Monoclinic Nb4Pd from first principles

The starting structure is a calculated one from the Alexandria database (agm005545094).

Method
We optimised the atoms and lattice with plane-wave r2SCAN in our DFT code, keeping the symmetry. For comparison we relaxed it with the hybrid HSE06 (our DFT code), PBEsol (our DFT code) and the machine-learned potential MACE-MPA-0.

Computing times, on virtual CPUs of a shared AMD EPYC server
Method | k-points | One run
r2SCAN (our DFT code) | 9×9×14 | 2.1 min on 1 CPU
PBEsol (our DFT code) | 9×9×14 | 64 s on 1 CPU
r2SCAN (our DFT code, second run) | 9×9×14 | 85 s on 1 CPU
mBEEF (VASP) | 9×9×14 | not given
HSE06 (our DFT code) | 7×7×11 | 54 s on 6 CPUs
MACE-MPA-0 | n/a | under 1 s on 1 CPU
One run is the wall time to compute the 5-atom cell from scratch, at fixed geometry with those k-points, plus any analysis of its bands, orbitals and charges, which differs between methods.

HSE06 tends to make a metal's bands too wide and its moments too large, so a GGA is often nearer to measurement. The density of states is a broadened average over interpolated bands, and can be 20% or more from the value at the Fermi level itself.

Structure
Monoclinic, C2/m (No. 12), with a = 13.405 Å, b = 4.707 Å, c = 2.757 Å, β = 96.8°
Nb 4i (0.7966, 0, 0.187), 4i (0.4017, 0, 0.579)
Pd 2a (0, 0, 0)

Properties
Property | r2SCAN | HSE06 | PBEsol | MACE-MPA-0
Formation energy (eV/atom) | −0.091 | −0.120 | −0.100 | −0.095
Volume per atom (Å³) | 17.27 | 17.12 | 16.83 | 17.58
Bulk modulus (GPa) | n/a | n/a | 190 | 192
Density of states at E_F (states/eV per atom) | 0.86 | 0.66 | 0.87 | n/a
Shear modulus (GPa) | n/a | n/a | 64 | 52
Debye temperature from elasticity (K) | n/a | n/a | 340 | 309
Highest phonon at Γ (cm⁻¹) | 219 | 233 | 222 | 200

It has no band gap in r2SCAN, and the states at the Fermi level are mainly Nb d. It has none in HSE06 either.

Stability
At 0 K, r2SCAN finds no imaginary vibration at the zone centre.